CdScAsSe (R3m)

This crystal was built from CdInAsSe (R3m) by replacing In by Y, then replacing Y by Sc.

Method
Structure relaxed by r2SCAN in our DFT code. Also run on that structure: the hybrid HSE06 (VASP) and RPA@r2SCAN (VASP). Relaxed separately: PBEsol (our DFT code).

Computing times, on virtual CPUs of a shared AMD EPYC server
Method | k-points | One run
r2SCAN (our DFT code) | 7×7×7 | 52 s on 1 CPU
PBEsol (our DFT code) | 7×7×7 | 39 s on 1 CPU
TPSS (VASP) | 7×7×7 | not given
mBEEF (VASP) | 7×7×7 | not given
PBEsol0 (VASP) | 4×4×4 | not given
HSE06 (VASP) | 4×4×4 | not given
RPA@r2SCAN (VASP) | n/a | not given
One run is the wall time to compute the 4-atom cell from scratch, at fixed geometry with those k-points, plus any analysis of its bands, orbitals and charges, which differs between methods. Semilocal runs correct the energies, forces and stresses of HSE06 (VASP) for a coarse k-mesh, and a single run's time leaves them out. The RPA's time for a cell covers about twenty starts of its program, on the primitive cell and several k-meshes, which count as one run.

The RPA's numerical error is about 5 meV per atom in a crystal with a clear gap and 15 in one without, or at times three times that, so it doesn't resolve smaller differences. The HSE06 k-mesh is coarse, which can put its gap about 0.1 eV off.

Properties
Property | Method and value
Band gap (eV) | r2SCAN gives 2.04, HSE06 gives 2.50, PBEsol gives 1.47
Formation energy (eV/atom) | r2SCAN gives −0.968, PBEsol gives −0.720, RPA@r2SCAN gives −0.869
Volume per atom (Å³) | r2SCAN gives 28.53, PBEsol gives 27.81
Mean static permittivity | r2SCAN gives 11.3, PBEsol gives 12.5
Bulk modulus (GPa) | PBEsol gives 55
Harmonic-mean electron mass (m_e) | r2SCAN gives 0.221, HSE06 gives 0.211, PBEsol gives 0.190
Harmonic-mean hole mass (m_e) | PBEsol gives 1.61
Long-wavelength refractive index | r2SCAN gives 2.66, PBEsol gives 2.86
Shear modulus (GPa) | PBEsol gives 10

In r2SCAN the gap is indirect.

Stability
At 0 K, r2SCAN finds no imaginary vibration at the zone centre.

Structure
{"space_group": "R3m (No. 160, hexagonal axes)", "abc_angstrom": [4.327, 4.327, 21.107], "angles": [90, 90, 120], "sites": [["As", "3a", 0, 0, 0.1253], ["Se", "3a", 0, 0, 0.6194], ["Cd", "3a", 0, 0, 0.0018], ["Sc", "3a", 0, 0, 0.496]]}

Sc has 3 As at 2.62 and 1 Se at 2.60 Å; Cd has 1 As at 2.61 and 3 Se at 2.70 Å.